Relaxed structures: In2GaAlP4

One point defect at a time was put into In2GaAlP4: Ga vacancy (site 1 of 2); P interstitial. The perfect cell has 32 atoms. Its lattice was held, and the atoms relaxed.

A neutral Ga vacancy (site 1 of 2) in In2GaAlP4 (Pm), 32-atom cell, relaxed in r2SCAN:
31
Lattice="0 -8.0247 0 6.9756 -4.0124 0.0137 -2.2994 -4.0124 13.1066" pbc="T T T"
Ga 3.51 -6.019 0.007
Ga 3.479 -2.006 0.017
P 1.241 -6.019 0.708
P 1.21 -2.006 0.741
P 4.535 -8.026 0.894
P 4.535 -4.011 0.894
In 1.166 -10.031 3.307
Al 4.659 -8.019 3.294
In 1.151 -6.019 3.252
Al 4.659 -4.018 3.294
P 5.707 -10.031 4.121
P 2.452 -8.003 4.113
P 2.452 -4.034 4.113
P 5.711 -6.019 4.151
Al 5.823 -10.031 6.544
Al -1.139 -10.031 6.569
In 2.439 -12.121 6.67
In 2.439 -7.941 6.67
P -0.036 -8.007 7.273
P -0.036 -4.03 7.273
P 3.62 -10.031 7.461
P 3.744 -6.019 7.714
Ga 3.491 -10.031 9.824
In -0.004 -7.979 9.849
In -0.004 -4.058 9.849
P 4.477 -12.074 10.461
P 4.477 -7.987 10.461
P 1.267 -10.031 10.716
P 1.357 -6.019 10.769
In 4.591 -12.052 12.993
In 4.591 -8.009 12.993

A neutral Ga vacancy (site 1 of 2) in In2GaAlP4 (Pm), 32-atom cell, relaxed in PBEsol:
31
Lattice="0 -8.0022 0 6.9442 -4.0011 0.0107 -2.2944 -4.0011 13.0654" pbc="T T T"
P 1.23 -6.002 0.696
P 1.194 -2.001 0.715
P 4.513 -8.005 0.879
P 4.513 -3.999 0.879
In 1.146 -6.002 3.235
In 1.157 -10.003 3.289
Al 4.642 -7.995 3.278
Al 4.642 -4.009 3.278
P 5.684 -10.003 4.104
P 2.438 -7.979 4.109
P 5.683 -6.002 4.15
P 2.438 -4.024 4.109
Al -1.144 -6.002 6.512
Al -1.145 -10.003 6.575
In 2.44 -12.107 6.664
In 2.44 -7.899 6.664
P -0.03 -7.983 7.262
P -0.03 -4.02 7.262
P 3.601 -10.003 7.442
P 3.736 -6.002 7.81
Ga 3.489 -10.003 9.808
In -0.021 -7.947 9.832
In -0.021 -4.057 9.832
P 4.412 -12.11 10.381
P 4.412 -7.896 10.381
P 1.253 -10.003 10.674
P 1.397 -6.002 10.705
In 4.56 -12.025 12.919
In 4.56 -7.98 12.919
Ga 1.201 -10.003 13.061
Ga 1.17 -6.002 13.058

A neutral Ga vacancy (site 1 of 2) in In2GaAlP4 (Pm), 32-atom cell, relaxed in r2SCAN+rVV10:
31
Lattice="0 -8.0023 0 6.9537 -4.0011 0.0133 -2.2928 -4.0011 13.0718" pbc="T T T"
Ga 3.468 -2.001 0.009
P 1.237 -6.002 0.701
P 1.201 -2.001 0.73
P 4.519 -8.004 0.89
P 4.519 -4 0.89
In 1.146 -6.002 3.239
In 1.16 -10.003 3.296
Al 4.646 -7.995 3.284
Al 4.646 -4.008 3.284
P 5.689 -10.003 4.109
P 2.444 -7.98 4.107
P 5.691 -6.002 4.146
P 2.444 -4.024 4.107
Al 5.807 -10.003 6.526
Al -1.134 -10.003 6.561
In 2.437 -12.095 6.659
In 2.437 -7.911 6.659
P -0.033 -7.983 7.257
P -0.033 -4.02 7.257
P 3.609 -10.003 7.442
P 3.741 -6.002 7.739
Ga 3.483 -10.003 9.8
In -0.008 -7.953 9.828
In -0.008 -4.051 9.828
P 4.447 -12.065 10.416
P 4.447 -7.941 10.416
P 1.262 -10.003 10.686
P 1.374 -6.002 10.732
In 4.572 -12.022 12.946
In 4.572 -7.983 12.946
Ga 1.207 -10.003 13.076

A neutral P interstitial in In2GaAlP4 (Pm), 32-atom cell, relaxed in r2SCAN:
33
Lattice="0 -8.0247 0 6.9756 -4.0124 0.0137 -2.2994 -4.0124 13.1066" pbc="T T T"
Ga 3.637 -9.914 0.135
Ga 3.715 -6.124 0.257
P 1.389 -6.042 0.722
P 1.345 -1.969 0.732
P 4.609 -3.981 0.901
P 4.794 -8.073 1.029
In 1.132 -6.015 3.247
Al 4.622 -4.003 3.278
In 1.093 -2.005 3.253
Al 4.639 -8.064 3.359
P 5.687 -10.053 4.136
P 2.388 -8.033 4.091
P 5.634 -6.029 4.076
P 2.402 -3.998 4.051
Al 5.602 -6.03 6.448
Al 5.599 -9.929 6.502
In 2.169 -7.967 6.61
In 2.253 -3.994 6.555
P -0.369 -7.988 7.086
P -0.206 -3.971 7.188
P 3.436 -9.978 7.464
P 3.454 -5.993 7.487
P -0.657 -8.824 9.078
In -0.137 -11.655 9.713
Ga 3.682 -10.018 9.799
Ga 3.383 -13.928 9.858
P 4.709 -12.064 10.366
P 4.472 -7.922 10.569
In 1.059 -8.067 10.713
P 1.296 -5.619 10.879
P 1.715 -10.472 11.037
In -2.137 -8.025 12.974
In -2.289 -12.022 13.071

A neutral P interstitial in In2GaAlP4 (Pm), 32-atom cell, relaxed in PBEsol:
33
Lattice="0 -8.0022 0 6.9442 -4.0011 0.0107 -2.2944 -4.0011 13.0654" pbc="T T T"
Ga 3.633 -9.871 0.121
Ga 3.701 -6.121 0.249
P 1.385 -6.042 0.717
P 1.351 -1.954 0.734
P 4.578 -3.974 0.876
P 4.813 -8.049 1.015
In 1.133 -6.006 3.232
In 1.085 -1.992 3.243
Al 4.633 -8.051 3.35
Al 4.599 -3.996 3.25
P 2.384 -3.987 4.029
P 5.672 -10.042 4.121
P 2.383 -8.012 4.085
P 5.609 -6.009 4.055
Al 5.567 -6.008 6.423
Al 5.556 -9.898 6.482
In 2.238 -3.988 6.523
In 2.143 -7.93 6.598
P -0.382 -7.963 7.094
P -0.213 -3.957 7.147
P 3.394 -9.946 7.432
P 3.431 -5.968 7.476
P -0.601 -8.805 9.096
In -0.221 -11.578 9.649
Ga 3.325 -13.837 9.837
Ga 3.638 -9.988 9.757
P 4.708 -12.012 10.325
P 4.377 -7.882 10.535
In 1.181 -8.069 10.728
P 1.234 -5.563 10.84
P 1.701 -10.57 10.999
In -2.088 -8.003 12.922
In 4.652 -7.996 13.037

A neutral P interstitial in In2GaAlP4 (Pm), 32-atom cell, relaxed in r2SCAN+rVV10:
33
Lattice="0 -8.0023 0 6.9537 -4.0011 0.0133 -2.2928 -4.0011 13.0718" pbc="T T T"
Ga 3.63 -9.878 0.124
Ga 3.714 -6.115 0.257
P 1.394 -6.035 0.718
P 1.347 -1.959 0.729
P 4.591 -3.969 0.89
P 4.8 -8.055 1.024
In 1.127 -6.002 3.236
In 1.084 -1.997 3.242
Al 4.603 -3.992 3.261
Al 4.627 -8.049 3.352
P 2.39 -3.987 4.037
P 5.671 -10.034 4.129
P 2.381 -8.013 4.084
P 5.611 -6.011 4.059
Al 5.574 -6.015 6.424
Al 5.57 -9.903 6.49
In 2.237 -3.985 6.535
In 2.149 -7.942 6.599
P -0.38 -7.969 7.079
P -0.214 -3.961 7.163
P 3.41 -9.95 7.448
P 3.435 -5.974 7.472
P -0.623 -8.798 9.077
In -0.165 -11.595 9.677
Ga 3.354 -13.862 9.836
Ga 3.672 -9.989 9.773
P 4.71 -12.024 10.337
P 4.43 -7.886 10.539
In 1.127 -8.053 10.697
P 1.264 -5.589 10.842
P 1.717 -10.485 11.01
In -2.108 -8.006 12.935
In -2.285 -11.99 13.033
